Relaxed structures from a DFT study of Ga on Ge's site in GeO2 (P3121)

They can include metastable forms and reference structures, such as a clean host or a free molecule. Learned potentials proposed many of the starting structures, and made any amorphous part.

A periodic cell (GaGe23O48, charge -1), relaxed in r2SCAN:
72
Lattice="-4.9875 -8.6387 0 -9.9751 0 0 0 0 -11.3487" pbc="T T T"
Ge -8.599 -6.247 -11.347
Ge -3.636 -6.24 -11.312
Ge -11.07 -1.967 -11.322
O -4.263 -4.628 -10.914
O -1.731 -0.39 -10.86
O -6.734 -0.29 -10.931
O -9.232 -4.688 -10.835
O -6.295 -2.938 -9.962
O -8.763 -7.31 -9.947
O -13.88 -7.226 -9.918
O -11.307 -3.046 -9.945
Ga -12.796 -8.637 -9.456
Ge -7.718 -8.636 -9.458
Ge -5.258 -4.278 -9.5
Ge -10.246 -4.357 -9.416
O -11.279 -5.699 -8.954
O -6.317 -5.589 -8.97
O -8.891 -1.407 -8.992
O -3.772 -1.327 -8.969
O -6.718 -8.245 -8.056
O -4.245 -3.947 -8.081
O -11.714 -8.347 -7.987
O -9.252 -4.007 -8.002
Ge -11.097 -6.793 -7.562
Ge -6.079 -6.669 -7.594
Ge -8.622 -2.397 -7.602
Ge -3.61 -2.39 -7.569
O -9.399 -6.945 -7.078
O -4.419 -6.932 -7.08
O -6.95 -2.668 -7.078
O -1.939 -2.628 -7.066
O -11.885 -6.014 -6.16
O -6.903 -6.013 -6.168
O -4.444 -1.701 -6.172
O -9.399 -1.747 -6.135
Ge -13.558 -6.246 -5.684
Ge -8.582 -6.245 -5.688
Ge -11.075 -1.95 -5.664
Ge -6.131 -1.926 -5.711
O -9.205 -4.686 -5.158
O -4.229 -4.678 -5.198
O -6.733 -0.361 -5.177
O -1.734 -0.379 -5.181
O -13.781 -7.309 -4.285
O -8.766 -7.304 -4.279
O -11.284 -3.01 -4.263
O -6.287 -2.975 -4.289
Ge -10.234 -4.336 -3.767
Ge -5.246 -4.304 -3.801
Ge -7.754 0 -3.784
Ge -2.747 0 -3.783
O -11.273 -5.666 -3.278
O -6.293 -5.632 -3.306
O -8.791 -1.331 -3.283
O -3.778 -1.335 -3.288
O -11.72 -8.278 -2.392
O -6.723 -8.26 -2.385
O -9.22 -3.96 -2.368
O -4.221 -3.952 -2.408
Ge -11.119 -6.714 -1.855
Ge -6.088 -6.689 -1.902
Ge -8.572 -2.394 -1.883
Ge -3.598 -2.394 -1.878
O -9.432 -6.94 -1.394
O -4.412 -6.895 -1.429
O -6.899 -2.629 -1.405
O -1.92 -2.627 -1.397
O -11.939 -5.974 -0.488
O -6.928 -6.011 -0.501
O -9.41 -1.709 -0.488
O -4.416 -1.692 -0.49
Ge -6.114 -1.844 -0.005

A periodic cell (GaGe23O48, charge +1), relaxed in r2SCAN:
72
Lattice="-4.9875 -8.6387 0 -9.9751 0 0 0 0 -11.3487" pbc="T T T"
Ge -8.628 -6.261 -11.341
Ge -6.412 -2.058 -11.173
O -4.349 -4.505 -10.964
O -9.255 -4.663 -10.938
O -1.92 -0.336 -10.91
O -7.317 -0.719 -10.228
O -4.09 -7 -9.987
O -8.801 -7.239 -9.869
O -11.245 -2.895 -9.939
O -6.471 -3.147 -9.809
Ge -10.2 -4.237 -9.513
Ge -7.78 -8.606 -9.426
Ge -5.241 -4.361 -9.443
O -8.387 -1.123 -9.256
O -11.161 -5.554 -8.86
O -6.321 -5.627 -8.872
O -3.826 -1.286 -8.891
Ga -13.135 -7.841 -8.757
O -9.048 -3.835 -8.223
O -6.586 -8.325 -8.127
O -4.16 -3.988 -8.096
O -11.619 -8.091 -7.867
Ge -8.312 -2.335 -7.755
Ge -6.012 -6.758 -7.577
Ge -3.532 -2.424 -7.57
Ge -10.83 -6.584 -7.452
O -4.234 -6.975 -7.215
O -1.83 -2.659 -7.193
O -9.153 -6.874 -7.051
O -6.709 -2.526 -7.123
O -9.328 -1.506 -6.548
O -6.658 -6.16 -6.057
O -11.762 -5.872 -6.101
O -4.262 -1.795 -6.083
Ge -10.924 -1.936 -5.846
Ge -13.421 -6.269 -5.682
Ge -8.347 -6.321 -5.565
Ge -5.953 -1.93 -5.624
O -9.033 -4.756 -5.153
O -4.2 -4.773 -5.162
O -1.686 -0.464 -5.206
O -6.541 -0.372 -5.07
O -11.091 -3.016 -4.457
O -13.727 -7.428 -4.404
O -6.311 -3.091 -4.351
O -8.687 -7.428 -4.252
Ge -10.204 -4.413 -3.875
Ge -5.297 -4.423 -3.81
Ge -2.712 -0.179 -3.784
Ge -7.688 -0.054 -3.762
O -11.275 -5.725 -3.365
O -6.38 -5.738 -3.356
O -8.737 -1.424 -3.416
O -3.905 -1.361 -3.242
O -6.689 -8.404 -2.388
O -9.363 -4.002 -2.377
O -11.849 -8.259 -2.263
O -4.457 -3.959 -2.325
Ge -8.763 -2.413 -1.951
Ge -6.168 -6.782 -1.936
Ge -11.142 -6.684 -1.879
Ge -3.924 -2.368 -1.78
O -4.461 -6.856 -1.505
O -9.491 -6.988 -1.351
O -2.258 -2.666 -1.297
O -7.139 -2.636 -1.306
O -9.637 -1.626 -0.646
O -6.96 -6.079 -0.52
O -11.976 -5.971 -0.486
O -4.804 -1.601 -0.412
Ge -3.718 -6.098 -0.099
Ge -1.288 -1.898 -0.054

A periodic cell (GaGe23O48, charge +1, atomic moments summing to 1.7 μB), relaxed in r2SCAN:
72
Lattice="-4.9875 -8.6387 0 -9.9751 0 0 0 0 -11.3487" pbc="T T T"
Ge -6.267 -1.869 -11.219
O -4.299 -4.525 -10.961
O -9.245 -4.652 -10.916
O -1.853 -0.337 -10.906
O -7.047 -0.404 -10.446
O -4.097 -7.084 -10.02
O -8.792 -7.245 -9.9
O -6.375 -2.968 -9.852
O -11.282 -2.932 -9.932
Ge -7.754 -8.597 -9.45
Ge -10.224 -4.265 -9.502
Ge -5.238 -4.266 -9.482
Ga -13.161 -8.12 -8.905
O -11.212 -5.615 -8.938
O -6.301 -5.563 -8.934
O -3.799 -1.274 -8.91
O -8.774 -1.232 -8.891
O -6.598 -8.274 -8.139
O -4.162 -3.96 -8.115
O -9.16 -3.95 -8.119
O -11.59 -8.181 -7.982
Ge -6.003 -6.702 -7.634
Ge -8.505 -2.43 -7.562
Ge -3.544 -2.402 -7.573
Ge -10.848 -6.621 -7.537
O -4.245 -7.004 -7.259
O -9.184 -6.891 -7.084
O -6.84 -2.63 -7.08
O -1.863 -2.649 -7.116
O -11.784 -6.016 -6.153
O -9.373 -1.669 -6.218
O -6.696 -6.111 -6.121
O -4.342 -1.773 -6.127
Ge -13.469 -6.305 -5.733
Ge -11.042 -1.971 -5.692
Ge -6.02 -1.972 -5.652
Ge -8.383 -6.278 -5.618
O -4.191 -4.776 -5.217
O -9.083 -4.721 -5.175
O -1.75 -0.441 -5.168
O -6.637 -0.403 -5.146
O -13.753 -7.416 -4.405
O -8.717 -7.348 -4.266
O -11.2 -3.058 -4.317
O -6.273 -3.077 -4.307
Ge -10.172 -4.393 -3.816
Ge -5.24 -4.418 -3.825
Ge -7.721 -0.058 -3.788
Ge -2.762 -0.096 -3.758
O -6.327 -5.728 -3.371
O -8.777 -1.396 -3.358
O -11.249 -5.706 -3.337
O -3.893 -1.347 -3.263
O -6.732 -8.352 -2.364
O -9.241 -4 -2.366
O -4.353 -3.972 -2.362
O -11.81 -8.276 -2.323
Ge -11.126 -6.707 -1.887
Ge -6.153 -6.747 -1.931
Ge -8.688 -2.398 -1.903
Ge -3.814 -2.381 -1.825
O -4.449 -6.863 -1.504
O -9.469 -6.983 -1.363
O -2.144 -2.661 -1.338
O -7.037 -2.523 -1.308
O -9.559 -1.661 -0.565
O -11.956 -6.023 -0.479
O -6.95 -6.029 -0.527
O -4.623 -1.581 -0.448
Ge -3.698 -6.125 -0.09
Ge -8.617 -6.24 -0.005
Ge -1.238 -1.911 -0.034

A periodic cell (GaGe23O48, charge +3, atomic moments summing to 1.7 μB), relaxed in r2SCAN:
72
Lattice="-4.9875 -8.6387 0 -9.9751 0 0 0 0 -11.3487" pbc="T T T"
Ge -11.114 -1.994 -11.284
O -9.408 -4.68 -10.87
O -4.234 -4.374 -10.913
O -1.828 -0.423 -10.866
O -6.452 -0.203 -10.863
O -8.895 -7.321 -9.961
O -6.113 -2.577 -9.917
O -11.333 -2.976 -9.831
Ge -7.716 -8.523 -9.468
Ge -5.275 -4.133 -9.514
O -14.098 -8.572 -9.422
Ge -10.334 -4.368 -9.397
Ga -5.857 -0.676 -9.21
O -6.254 -5.526 -9.086
O -8.783 -1.074 -9.078
O -11.336 -5.725 -8.917
O -3.943 -1.116 -8.857
O -9.1 -4.036 -8.158
O -6.721 -8.132 -8.085
O -4.28 -3.852 -8.09
O -11.524 -8.466 -7.822
Ge -6.037 -6.558 -7.651
Ge -11.082 -6.798 -7.53
Ge -3.646 -2.336 -7.516
O -4.377 -6.816 -7.163
O -9.347 -6.87 -7.141
O -1.962 -2.506 -7.114
O -6.963 -2.855 -6.766
Ge -8.666 -3.243 -6.696
O -6.866 -5.881 -6.229
O -4.485 -1.62 -6.154
O -11.866 -6.056 -6.136
O -9.469 -1.812 -6.105
Ge -13.552 -6.262 -5.692
Ge -8.5 -6.289 -5.746
Ge -1.196 -1.869 -5.653
Ge -6.086 -1.934 -5.51
O -9.129 -4.568 -5.356
O -1.736 -0.271 -5.199
O -4.181 -4.682 -5.149
O -6.762 -0.388 -5.067
O -13.839 -7.301 -4.288
O -8.754 -7.216 -4.277
O -11.377 -3.035 -4.333
O -6.127 -2.947 -4.055
Ge -10.269 -4.306 -3.869
Ge -7.766 -8.606 -3.807
Ge -5.242 -4.428 -3.784
Ge -7.855 -0.006 -3.741
O -11.174 -5.76 -3.52
O -3.716 -1.43 -3.452
O -6.375 -5.655 -3.287
O -8.896 -1.351 -3.282
O -9.24 -4.008 -2.484
O -11.869 -8.252 -2.312
O -6.841 -8.304 -2.337
O -4.118 -4.09 -2.306
Ge -11.13 -6.686 -1.996
Ge -3.509 -2.356 -1.977
Ge -6.282 -6.713 -1.863
Ge -8.705 -2.431 -1.899
O -9.512 -6.972 -1.409
O -4.581 -6.792 -1.376
O -7.019 -2.703 -1.42
O -1.908 -2.702 -1.378
Ge -3.733 -5.348 -0.901
O -12.009 -5.69 -0.811
O -4.438 -1.668 -0.685
O -7.072 -5.983 -0.476
O -9.449 -1.782 -0.445
Ge -6.145 -1.74 -0.275
Ge -8.751 -6.228 -0.004

A periodic cell (GaGe23O48, atomic moments summing to 0.8 μB), relaxed in r2SCAN:
72
Lattice="-4.9875 -8.6387 0 -9.9751 0 0 0 0 -11.3487" pbc="T T T"
Ge -11.066 -1.965 -11.322
O -9.23 -4.7 -10.855
O -4.238 -4.619 -10.881
O -6.684 -0.314 -10.874
O -1.709 -0.387 -10.849
O -8.763 -7.318 -9.959
O -13.877 -7.246 -9.967
O -6.294 -2.944 -9.96
O -11.292 -3.037 -9.937
Ge -7.712 -8.637 -9.458
Ge -5.252 -4.277 -9.473
Ga -7.835 -0.002 -9.46
Ge -10.24 -4.361 -9.445
O -11.284 -5.692 -8.957
O -6.304 -5.6 -8.978
O -3.77 -1.322 -8.962
O -8.891 -1.388 -8.941
O -6.708 -8.246 -8.06
O -4.245 -3.937 -8.06
O -11.675 -8.322 -8.041
O -9.228 -4.016 -8.036
Ge -6.082 -6.67 -7.591
Ge -8.617 -2.429 -7.559
Ge -3.6 -2.38 -7.558
Ge -11.066 -6.74 -7.549
O -9.38 -6.94 -7.084
O -4.406 -6.911 -7.103
O -6.931 -2.64 -7.085
O -1.932 -2.629 -7.058
O -6.898 -5.997 -6.172
O -4.439 -1.681 -6.169
O -11.891 -6.047 -6.146
O -9.401 -1.75 -6.122
Ge -13.578 -6.242 -5.678
Ge -8.569 -6.242 -5.679
Ge -11.084 -1.945 -5.652
Ge -6.116 -1.926 -5.693
O -9.226 -4.687 -5.183
O -4.214 -4.667 -5.188
O -6.753 -0.359 -5.192
O -1.728 -0.367 -5.183
O -13.794 -7.312 -4.287
O -8.764 -7.302 -4.278
O -6.286 -2.974 -4.28
O -11.28 -3.001 -4.249
Ge -12.748 -8.635 -3.783
Ge -7.728 -8.634 -3.784
Ge -10.227 -4.33 -3.773
Ge -5.239 -4.3 -3.793
O -11.273 -5.656 -3.284
O -6.289 -5.63 -3.314
O -8.802 -1.321 -3.277
O -3.769 -1.335 -3.294
O -11.737 -8.273 -2.378
O -6.718 -8.262 -2.384
O -9.199 -3.965 -2.38
O -4.232 -3.947 -2.385
Ge -11.1 -6.708 -1.874
Ge -6.091 -6.688 -1.913
Ge -8.585 -2.392 -1.887
Ge -3.576 -2.391 -1.89
O -9.421 -6.953 -1.403
O -4.408 -6.888 -1.442
O -6.899 -2.592 -1.419
O -1.905 -2.636 -1.395
O -11.914 -5.998 -0.479
O -6.916 -6.009 -0.505
O -9.389 -1.728 -0.46
O -4.391 -1.69 -0.489
Ge -8.585 -6.258 -0.011
Ge -3.626 -6.207 -0.005
Ge -6.074 -1.895 -0.018

A periodic cell (GaGe23O48, charge +2, atomic moments summing to 0.8 μB), relaxed in r2SCAN:
72
Lattice="-4.9875 -8.6387 0 -9.9751 0 0 0 0 -11.3487" pbc="T T T"
Ge -6.25 -2.231 -11.28
O -9.25 -4.667 -10.954
O -4.301 -4.551 -10.919
O -1.896 -0.326 -10.92
O -7.43 -0.82 -10.253
O -4.133 -7.138 -10.055
O -8.808 -7.244 -9.891
O -11.157 -2.841 -9.913
O -6.371 -3.125 -9.806
Ge -7.79 -8.613 -9.454
Ge -10.208 -4.267 -9.54
Ge -5.19 -4.388 -9.402
O -8.273 -1.126 -9.242
O -6.307 -5.637 -8.884
O -11.213 -5.529 -8.867
O -3.814 -1.322 -8.937
Ga -13.285 -7.708 -8.623
O -9.017 -3.943 -8.242
O -6.631 -8.326 -8.12
O -11.667 -8.083 -8.009
O -4.138 -4.004 -8.049
Ge -6.114 -6.751 -7.556
Ge -8.36 -2.509 -7.581
Ge -3.52 -2.417 -7.581
Ge -10.879 -6.604 -7.494
O -4.32 -6.956 -7.169
O -1.825 -2.649 -7.177
O -9.209 -6.889 -7.061
O -6.708 -2.559 -7.106
O -9.356 -1.527 -6.527
O -6.739 -6.121 -6.053
O -11.801 -5.92 -6.128
O -4.261 -1.758 -6.115
Ge -10.976 -1.921 -5.805
Ge -8.434 -6.302 -5.578
Ge -13.45 -6.249 -5.64
Ge -5.933 -1.912 -5.617
O -9.09 -4.721 -5.175
O -4.225 -4.748 -5.161
O -1.676 -0.408 -5.22
O -6.594 -0.36 -5.142
O -13.756 -7.424 -4.386
O -11.124 -2.988 -4.416
O -6.294 -3.047 -4.327
O -8.726 -7.402 -4.25
Ge -10.222 -4.387 -3.854
Ge -5.301 -4.397 -3.791
Ge -2.697 -0.114 -3.795
Ge -7.684 -0.043 -3.784
O -8.726 -1.418 -3.429
O -11.294 -5.696 -3.348
O -6.376 -5.711 -3.34
O -3.832 -1.367 -3.289
O -6.686 -8.371 -2.391
O -9.344 -3.988 -2.378
O -11.806 -8.272 -2.305
O -4.428 -3.946 -2.32
Ge -8.755 -2.394 -1.965
Ge -6.152 -6.757 -1.928
Ge -11.131 -6.691 -1.887
Ge -3.792 -2.376 -1.847
O -4.441 -6.844 -1.524
O -9.471 -6.985 -1.383
O -7.117 -2.668 -1.349
O -2.155 -2.689 -1.305
O -9.575 -1.595 -0.636
O -6.946 -6.064 -0.509
O -11.957 -6.025 -0.467
O -4.702 -1.632 -0.469
Ge -3.701 -6.146 -0.091
Ge -8.621 -6.266 -0.015
Ge -1.232 -1.877 -0.05

A periodic cell (GaGe53O108, charge -1), relaxed in r2SCAN:
162
Lattice="7.4813 -4.3193 -11.3487 0 8.6387 -11.3487 7.4813 4.3193 11.3487" pbc="T T T"
O 8.04 2.592 -17.498
Ge 6.368 2.384 -17.025
O 5.723 3.95 -16.54
O 6.153 1.329 -15.62
O 3.675 5.65 -15.63
O 8.664 5.653 -15.616
Ge 7.198 0 -15.131
Ge 4.718 4.32 -15.138
Ge 9.698 4.316 -15.125
O 6.17 7.298 -14.65
O 8.651 2.991 -14.63
O 11.156 7.309 -14.633
O 8.209 0.369 -13.733
O 5.732 4.678 -13.739
O 10.71 4.682 -13.722
Ge 8.843 1.931 -13.232
Ge 6.35 6.25 -13.236
Ge 11.35 6.247 -13.234
O 3.061 6.017 -12.758
O 8.03 6.012 -12.754
O 5.532 1.7 -12.746
O 8.023 2.636 -11.835
O 5.548 6.947 -11.839
O 10.523 6.939 -11.834
Ge 8.847 6.706 -11.352
Ge 3.849 6.79 -11.355
Ge 8.83 -1.928 -11.31
Ge 6.35 2.395 -11.339
Ge 11.341 2.365 -11.334
O 8.196 -0.319 -10.895
O 10.712 3.939 -10.855
O 5.72 3.966 -10.87
O 3.228 8.341 -10.928
O 8.226 8.276 -10.857
O 13.199 8.263 -10.866
O 13.618 5.621 -9.957
O 3.674 5.686 -9.969
O 8.572 -2.914 -9.912
O 6.154 1.344 -9.936
O 11.148 1.311 -9.932
O 8.663 5.649 -9.948
Ge 7.205 0.002 -9.475
Ge 9.701 4.317 -9.457
Ge 4.697 4.354 -9.48
Ga 2.166 8.638 -9.459
Ge 7.209 8.639 -9.457
Ge 12.207 8.639 -9.457
O 6.137 -1.3 -8.957
O 3.666 3.01 -8.982
O 8.657 2.99 -8.966
O 1.09 7.235 -9
O 6.177 7.304 -8.972
O 11.157 7.312 -8.965
O 8.203 0.365 -8.059
O 5.717 4.686 -8.071
O 10.708 4.686 -8.053
O 8.227 9.002 -8.058
O 3.234 8.936 -7.993
O 13.2 9.015 -8.05
Ge 6.371 -2.377 -7.577
Ge 8.842 1.926 -7.567
Ge 3.86 1.955 -7.58
Ge 1.349 6.248 -7.604
Ge 6.34 6.252 -7.565
Ge 11.344 6.253 -7.565
O 8.032 -2.615 -7.066
O 5.529 1.705 -7.079
O 10.516 1.695 -7.076
O 3.015 5.963 -7.069
O 8.016 6.012 -7.074
O 13.013 6.01 -7.072
O 5.541 -1.692 -6.169
O 10.543 -1.7 -6.157
O 3.036 2.628 -6.169
O 8.025 2.626 -6.165
O 13.014 2.62 -6.167
O 5.515 6.931 -6.162
O 10.514 6.942 -6.165
Ge 3.869 -1.927 -5.681
Ge 8.872 -1.932 -5.675
Ge 1.362 2.39 -5.682
Ge 6.35 2.39 -5.673
Ge 11.342 2.382 -5.674
Ge 3.829 6.701 -5.697
Ge 8.84 6.708 -5.677
O 3.228 -0.362 -5.194
O 8.233 -0.362 -5.183
O 0.727 3.951 -5.183
O 5.717 3.955 -5.182
O 10.71 3.951 -5.185
O 3.231 8.268 -5.168
O 8.21 8.275 -5.186
O 1.17 1.329 -4.284
O 6.171 1.326 -4.276
O 11.153 1.329 -4.27
O 3.666 5.655 -4.274
O 8.659 5.65 -4.272
O 6.17 9.98 -4.264
Ge 2.217 0.003 -3.79
Ge 7.21 -0.009 -3.79
Ge 12.199 0 -3.777
Ge 4.697 4.32 -3.783
Ge 9.701 4.32 -3.783
Ge 7.21 8.648 -3.777
O 3.665 2.985 -3.291
O 8.659 2.99 -3.293
O 13.635 2.991 -3.293
O 6.17 7.313 -3.29
O 11.152 7.311 -3.296
O 8.664 11.625 -3.299
O 3.232 0.371 -2.399
O 8.212 0.364 -2.381
O 13.205 0.369 -2.375
O 5.719 4.684 -2.385
O 10.711 4.688 -2.381
O 8.233 9.001 -2.384
Ge 3.828 1.938 -1.869
Ge 8.839 1.931 -1.888
Ge 13.849 1.935 -1.889
Ge 6.35 6.25 -1.892
Ge 11.342 6.257 -1.891
Ge 8.871 10.57 -1.892
O 0.559 1.727 -1.415
O 5.515 1.707 -1.403
O 10.514 1.697 -1.4
O 3.036 6.011 -1.395
O 8.024 6.013 -1.401
O 5.54 10.331 -1.396
O 8.016 2.627 -0.491
O 13.013 2.629 -0.493
O 3.015 2.675 -0.496
O 5.529 6.933 -0.486
O 10.516 6.943 -0.489
O 8.031 11.253 -0.5
Ge 6.339 2.388 -0.001
Ge 11.344 2.386 -0.001
Ge 8.841 6.714 0.002
Ge 6.371 11.016 0.01
O 5.716 3.953 0.504
O 10.707 3.953 0.487
O 8.202 8.274 0.491
O 6.176 1.336 1.407
O 11.157 1.327 1.4
O 8.656 5.65 1.401
Ge 4.697 4.286 1.914
Ge 9.701 4.323 1.891
Ge 7.204 8.637 1.908
O 3.674 2.955 2.403
O 8.663 2.991 2.383
O 6.154 7.296 2.37
O 5.721 4.674 3.303
O 10.713 4.701 3.288
O 8.197 8.959 3.327
Ge 3.85 1.849 3.788
Ge 8.847 1.933 3.787
Ge 6.35 6.245 3.774
O 5.549 1.692 4.273
O 10.523 1.7 4.268
O 8.023 6.003 4.27
O 8.03 2.626 5.19
Ge 6.35 2.39 5.67
O 5.731 3.961 6.172

A periodic cell (GaGe53O108, charge +1), relaxed in r2SCAN:
162
Lattice="7.4813 -4.3193 -11.3487 0 8.6387 -11.3487 7.4813 4.3193 11.3487" pbc="T T T"
O 5.852 4.75 -19.54
O 8.107 2.835 -17.931
Ge 6.512 2.46 -17.181
O 5.865 3.976 -16.547
O 6.366 1.387 -15.79
O 8.656 5.555 -15.781
O 3.69 5.556 -15.674
Ge 7.271 -0.005 -15.214
Ge 4.766 4.254 -15.178
Ge 9.722 4.28 -15.191
O 8.699 2.912 -14.782
O 11.147 7.294 -14.686
O 6.008 7.338 -14.523
O 8.226 0.354 -13.771
O 5.576 4.7 -13.667
O 10.558 4.715 -13.71
Ge 8.847 1.933 -13.308
Ge 11.235 6.271 -13.25
Ge 6.082 6.291 -13.094
O 5.54 1.699 -12.785
O 2.886 5.951 -12.634
O 7.763 6.044 -12.639
O 8.019 2.721 -11.958
O 10.374 6.998 -11.899
O 5.195 6.991 -11.698
Ge 8.733 -1.829 -11.408
Ge 11.324 2.418 -11.378
Ge 6.365 2.461 -11.425
Ge 13.746 6.735 -11.411
Ge 8.727 6.734 -11.338
Ge 3.584 6.52 -11.133
O 8.164 -0.211 -10.969
O 5.69 4.008 -10.897
O 10.708 3.993 -10.889
O 13.096 8.295 -10.946
O 8.107 8.303 -10.847
O 2.688 7.863 -10.202
O 8.27 -2.784 -10.011
O 11.147 1.367 -9.968
O 6.205 1.483 -9.957
O 13.709 5.738 -9.951
O 8.653 5.684 -9.921
O 3.527 5.394 -9.801
Ge 7.218 0.118 -9.509
Ge 9.722 4.362 -9.468
Ge 12.18 8.691 -9.496
Ge 4.763 4.195 -9.404
Ge 7.169 8.671 -9.397
O 1.586 7.461 -9.247
O 8.685 3.031 -8.97
O 11.153 7.379 -8.951
O 6.093 -1.126 -8.944
O 3.762 2.837 -8.943
O 6.154 7.318 -8.903
Ga 1.656 9.391 -8.704
O 0.889 4.765 -8.225
O 8.287 0.385 -8.126
O 5.798 4.638 -8.051
O 10.777 4.714 -8.096
O 8.247 9.018 -8.041
O 3.185 9.197 -7.828
Ge 6.331 -2.284 -7.651
Ge 1.634 6.258 -7.745
Ge 8.904 1.95 -7.591
Ge 6.432 6.207 -7.56
Ge 11.385 6.281 -7.584
Ge 3.931 1.804 -7.526
O 8.092 -2.585 -7.234
O 13.083 6.078 -7.167
O 10.582 1.718 -7.119
O 3.224 6.04 -7.095
O 8.114 5.981 -7.101
O 5.608 1.578 -7.05
O 8.077 2.575 -6.159
O 13.069 2.644 -6.174
O 10.581 6.937 -6.158
O 5.602 -1.766 -6.142
O 10.558 -1.502 -6.118
O 3.124 2.542 -6.141
O 5.671 6.873 -6.107
Ge 3.904 -1.97 -5.67
Ge 8.903 -1.911 -5.71
Ge 1.439 2.33 -5.687
Ge 6.41 2.322 -5.657
Ge 11.392 2.393 -5.701
Ge 8.908 6.669 -5.677
Ge 3.998 6.683 -5.624
O 8.071 -0.462 -5.2
O 0.844 3.918 -5.225
O 5.74 3.88 -5.184
O 10.729 3.941 -5.196
O 8.247 8.226 -5.191
O 3.347 -0.395 -5.118
O 3.384 8.254 -5.138
O 1.198 1.249 -4.314
O 11.172 1.313 -4.32
O 3.694 5.568 -4.298
O 8.685 5.615 -4.278
O 6.226 9.95 -4.268
O 6.183 1.311 -4.228
Ge 2.25 -0.053 -3.771
Ge 12.202 -0.016 -3.81
Ge 4.726 4.234 -3.782
Ge 9.711 4.27 -3.789
Ge 7.2 8.557 -3.813
Ge 7.143 -0.075 -3.734
O 13.629 3.044 -3.38
O 11.218 7.215 -3.387
O 8.7 11.538 -3.362
O 3.65 2.938 -3.263
O 8.659 2.943 -3.308
O 6.134 7.247 -3.318
O 8.236 0.293 -2.397
O 13.189 0.393 -2.406
O 5.715 4.627 -2.374
O 10.715 4.64 -2.381
O 8.167 8.93 -2.383
O 3.141 0.331 -2.291
Ge 13.794 1.986 -1.968
Ge 8.82 1.884 -1.902
Ge 6.336 6.205 -1.9
Ge 11.343 6.222 -1.931
Ge 8.748 10.519 -1.926
Ge 3.806 1.902 -1.841
O 0.517 1.8 -1.503
O 10.493 1.667 -1.398
O 3.031 6.035 -1.433
O 8.009 5.966 -1.411
O 5.407 10.285 -1.391
O 5.47 1.634 -1.337
O 12.984 2.665 -0.55
O 10.512 6.957 -0.556
O 7.911 11.314 -0.6
O 7.987 2.586 -0.512
O 5.525 6.937 -0.511
O 2.979 2.551 -0.415
Ge 6.325 2.374 0.023
Ge 11.319 2.424 -0.035
Ge 8.849 6.697 -0.043
O 8.204 8.281 0.399
O 5.699 3.958 0.464
O 10.68 3.989 0.458
O 11.165 1.415 1.413
O 8.684 5.694 1.405
O 6.129 1.367 1.466
Ge 7.237 8.681 1.813
Ge 9.695 4.333 1.884
Ge 4.725 4.373 1.877
O 8.656 2.994 2.366
O 6.206 7.392 2.394
O 3.706 3.057 2.452
O 5.773 4.74 3.25
O 10.703 4.596 3.317
Ge 8.911 1.944 3.764
Ge 6.411 6.293 3.763
Ge 3.99 2.068 3.891
O 10.596 1.707 4.233
O 8.089 6.039 4.228
O 5.656 1.762 4.31
O 8.158 2.636 5.209
Ge 6.496 2.407 5.728
O 5.801 3.954 6.185
